Relaxed structures: TiS2

In TiS2, one Ti atom in 8 was replaced by Al or Fe. All runs used one cell of 24 atoms, in which the atoms and the lattice relaxed.

TiS2 (I41/amd), relaxed in LDA+U (our DFT code):
{"group": "I4_1/amd", "origin": 2, "cell": {"a": 6.867, "c": 9.652}, "sites": [["S", "16h", 0, 0.0026, 0.7501], ["Ti", "8c", 0, 0, 0]]}

TiS2 (I41/amd), relaxed in SOGGA (VASP):
{"group": "I4_1/amd", "origin": 2, "cell": {"a": 6.765, "c": 9.497}, "sites": [["S", "16h", 0, 0.0016, 0.2523], ["Ti", "8c", 0, 0, 0]]}

TiS2 (I41/amd), relaxed in HSE12s (our DFT code):
{"group": "I4_1/amd", "origin": 2, "cell": {"a": 6.924, "c": 9.812}, "sites": [["S", "16h", 0, 0.0067, 0.7537], ["Ti", "8c", 0, 0, 0]]}

TiS2 (I41/amd), relaxed in LDA (SIESTA):
{"group": "I4_1/amd", "origin": 2, "cell": {"a": 6.743, "c": 9.461}, "sites": [["S", "16h", 0, 0.0024, 0.2528], ["Ti", "8c", 0, 0, 0]]}

Al substituting for Ti in TiS2 (I41/amd), 1 in 8, relaxed in PBEsol (VASP):
{"group": "P2/m", "cell": {"a": 6.83, "b": 6.786, "c": 9.614, "beta": 90.5}, "sites": [["Al", "1g", 0.5, 0, 0.5], ["S", "2m", 0.0028, 0, 0.2495], ["S", "2m", 0.4953, 0, 0.7513], ["S", "2n", 0.0024, 0.5, 0.2494], ["S", "2n", 0.4972, 0.5, 0.7497], ["S", "4o", 0.2498, 0.2492, 0.5013], ["S", "4o", 0.2504, 0.2503, 0.0012], ["Ti", "1b", 0, 0.5, 0], ["Ti", "1c", 0, 0, 0.5], ["Ti", "1e", 0.5, 0.5, 0], ["Ti", "4o", 0.2481, 0.2489, 0.7491]]}

Al substituting for Ti in TiS2 (I41/amd), 1 in 8, relaxed in LDA+U (our DFT code):
{"group": "P2/m", "cell": {"a": 6.838, "b": 6.788, "c": 9.723, "beta": 90.01}, "sites": [["Al", "1g", 0.5, 0, 0.5], ["S", "2m", 0.001, 0, 0.2513], ["S", "2m", 0.499, 0, 0.7472], ["S", "2n", 0.0006, 0.5, 0.2482], ["S", "2n", 0.4993, 0.5, 0.2483], ["S", "4o", 0.2501, 0.2497, 0.9983], ["S", "4o", 0.2518, 0.2482, 0.5021], ["Ti", "1b", 0, 0.5, 0], ["Ti", "1c", 0, 0, 0.5], ["Ti", "1e", 0.5, 0.5, 0], ["Ti", "4o", 0.2509, 0.2487, 0.7478]]}

Al substituting for Ti in TiS2 (I41/amd), 1 in 8, relaxed in SOGGA (VASP):
{"group": "P2/m", "cell": {"a": 6.787, "b": 6.731, "c": 9.561, "beta": 90.61}, "sites": [["Al", "1g", 0.5, 0, 0.5], ["S", "2m", 0.0047, 0, 0.2489], ["S", "2m", 0.4975, 0, 0.7517], ["S", "2n", 0.0045, 0.5, 0.2501], ["S", "2n", 0.499, 0.5, 0.7492], ["S", "4o", 0.2496, 0.2515, 0.5009], ["S", "4o", 0.2504, 0.2479, 0.002], ["Ti", "1b", 0, 0.5, 0], ["Ti", "1c", 0, 0, 0.5], ["Ti", "1e", 0.5, 0.5, 0], ["Ti", "4o", 0.2479, 0.2489, 0.7496]]}

Al substituting for Ti in TiS2 (I41/amd), 1 in 8, relaxed in LDA (SIESTA):
{"group": "P2/m", "cell": {"a": 6.758, "b": 6.695, "c": 9.557, "beta": 90.45}, "sites": [["Al", "1g", 0.5, 0, 0.5], ["S", "2m", 0.0055, 0, 0.2489], ["S", "2m", 0.4998, 0, 0.248], ["S", "2n", 0.005, 0.5, 0.25], ["S", "2n", 0.4984, 0.5, 0.2505], ["S", "4o", 0.2495, 0.2534, 0.5008], ["S", "4o", 0.2503, 0.2464, 0.0016], ["Ti", "1b", 0, 0.5, 0], ["Ti", "1c", 0, 0, 0.5], ["Ti", "1e", 0.5, 0.5, 0], ["Ti", "4o", 0.2488, 0.2489, 0.7493]]}

Fe substituting for Ti in TiS2 (I41/amd), 1 in 8, spin-polarized, relaxed in PBEsol (VASP):
{"group": "P2/m", "cell": {"a": 6.732, "b": 6.79, "c": 9.472, "beta": 90.96}, "sites": [["Fe", "1c", 0, 0, 0.5], ["S", "2m", 0.0072, 0, 0.2581], ["S", "2m", 0.4979, 0, 0.7525], ["S", "2n", 0.007, 0.5, 0.2539], ["S", "2n", 0.4976, 0.5, 0.7456], ["S", "4o", 0.2389, 0.2425, 0.4941], ["S", "4o", 0.2495, 0.2484, 0.0004], ["Ti", "1b", 0, 0.5, 0], ["Ti", "1e", 0.5, 0.5, 0], ["Ti", "1g", 0.5, 0, 0.5], ["Ti", "4o", 0.2444, 0.2487, 0.745]]}

Fe substituting for Ti in TiS2 (I41/amd), 1 in 8, spin-polarized, relaxed in LDA+U (our DFT code) (doubtful):
{"group": "P2/m", "cell": {"a": 6.843, "b": 6.842, "c": 9.625, "beta": 90.02}, "sites": [["Fe", "1d", 0.5, 0, 0], ["S", "2m", 0.001, 0, 0.7494], ["S", "2m", 0.498, 0, 0.7536], ["S", "2n", 0.0007, 0.5, 0.7502], ["S", "2n", 0.4988, 0.5, 0.7506], ["S", "4o", 0.2495, 0.248, 0.9998], ["S", "4o", 0.2506, 0.2513, 0.4999], ["Ti", "1a", 0, 0, 0], ["Ti", "1f", 0, 0.5, 0.5], ["Ti", "1h", 0.5, 0.5, 0.5], ["Ti", "4o", 0.2501, 0.2495, 0.7519]]}

Fe substituting for Ti in TiS2 (I41/amd), 1 in 8, spin-polarized, relaxed in SOGGA (VASP):
{"group": "P2/m", "cell": {"a": 6.687, "b": 6.745, "c": 9.401, "beta": 90.98}, "sites": [["Fe", "1c", 0, 0, 0.5], ["S", "2m", 0.0096, 0, 0.2572], ["S", "2m", 0.4995, 0, 0.7535], ["S", "2n", 0.009, 0.5, 0.255], ["S", "2n", 0.4991, 0.5, 0.7445], ["S", "4o", 0.2386, 0.2441, 0.4929], ["S", "4o", 0.2494, 0.2465, 0.0014], ["Ti", "1b", 0, 0.5, 0], ["Ti", "1e", 0.5, 0.5, 0], ["Ti", "1g", 0.5, 0, 0.5], ["Ti", "4o", 0.2441, 0.2486, 0.7449]]}

Fe substituting for Ti in TiS2 (I41/amd), 1 in 8, spin-polarized, relaxed in r2SCAN (our DFT code):
{"group": "P2/m", "cell": {"a": 6.892, "b": 6.945, "c": 9.725, "beta": 90.46}, "sites": [["Fe", "1c", 0, 0, 0.5], ["S", "2m", 0.0026, 0, 0.7384], ["S", "2m", 0.4945, 0, 0.7486], ["S", "2n", 0.0028, 0.5, 0.751], ["S", "2n", 0.4942, 0.5, 0.7494], ["S", "4o", 0.2406, 0.2371, 0.5007], ["S", "4o", 0.2497, 0.2547, 0.9979], ["Ti", "1b", 0, 0.5, 0], ["Ti", "1e", 0.5, 0.5, 0], ["Ti", "1g", 0.5, 0, 0.5], ["Ti", "4o", 0.2484, 0.2499, 0.7484]]}

Fe substituting for Ti in TiS2 (I41/amd), 1 in 8, spin-polarized, relaxed in LDA (SIESTA):
{"group": "P2/m", "cell": {"a": 6.654, "b": 6.725, "c": 9.379, "beta": 91.14}, "sites": [["Fe", "1c", 0, 0, 0.5], ["S", "2m", 0.0113, 0, 0.2561], ["S", "2m", 0.4998, 0, 0.7538], ["S", "2n", 0.0111, 0.5, 0.2553], ["S", "2n", 0.4994, 0.5, 0.7444], ["S", "4o", 0.2393, 0.2458, 0.4921], ["S", "4o", 0.2494, 0.2455, 0.0012], ["Ti", "1b", 0, 0.5, 0], ["Ti", "1e", 0.5, 0.5, 0], ["Ti", "1g", 0.5, 0, 0.5], ["Ti", "4o", 0.2428, 0.2484, 0.7437]]}
